Relaxed structures: WMoSe3Te

A uniaxial stress strained WMoSe3Te along [11-20]. Positive strain is tensile. The atoms and the rest of the lattice relaxed, so that the only stress is the imposed one.

WMoSe3Te (P3m1), -0.75% uniaxial strain along [11-20], relaxed in rev-vdW-DF2 (VASP):
{"group": "Cm", "cell": {"a": 5.829, "b": 3.335, "c": 13.313, "beta": 90.0}, "sites": [["Mo", "2a", 0.1669, 0.5, 0.2542], ["Se", "2a", 0.1658, 0.5, 0.6149], ["Se", "2a", 0.3342, 0, 0.3791], ["Se", "2a", 0.3342, 0, 0.1295], ["Te", "2a", 0.1658, 0.5, 0.8829], ["W", "2a", 0.3332, 0, 0.7394]]}

WMoSe3Te (P3m1), -1.5% uniaxial strain along [11-20], relaxed in rev-vdW-DF2 (VASP):
{"group": "Cm", "cell": {"a": 5.838, "b": 3.31, "c": 13.331, "beta": 90.01}, "sites": [["Mo", "2a", 0.1671, 0.5, 0.2542], ["Se", "2a", 0.1649, 0.5, 0.6148], ["Se", "2a", 0.335, 0, 0.1295], ["Se", "2a", 0.335, 0, 0.3792], ["Te", "2a", 0.165, 0.5, 0.883], ["W", "2a", 0.333, 0, 0.7394]]}

WMoSe3Te (P3m1), -2.25% uniaxial strain along [11-20], relaxed in rev-vdW-DF2 (VASP):
{"group": "Cm", "cell": {"a": 5.845, "b": 3.285, "c": 13.351, "beta": 90.01}, "sites": [["Mo", "2a", 0.167, 0.5, 0.2542], ["Se", "2a", 0.1643, 0.5, 0.6146], ["Se", "2a", 0.3354, 0, 0.1294], ["Se", "2a", 0.3355, 0, 0.3793], ["Te", "2a", 0.1646, 0.5, 0.8831], ["W", "2a", 0.3332, 0, 0.7393]]}

WMoSe3Te (P3m1), -2.25% uniaxial strain along [11-20], other dimensions held, relaxed in rev-vdW-DF2 (VASP):
{"group": "Cm", "cell": {"a": 5.82, "b": 3.285, "c": 13.315, "beta": 90.0}, "sites": [["Mo", "2a", 0.167, 0.5, 0.2542], ["Se", "2a", 0.1647, 0.5, 0.6141], ["Se", "2a", 0.3351, 0, 0.3797], ["Se", "2a", 0.3351, 0, 0.1289], ["Te", "2a", 0.1649, 0.5, 0.8837], ["W", "2a", 0.3332, 0, 0.7393]]}
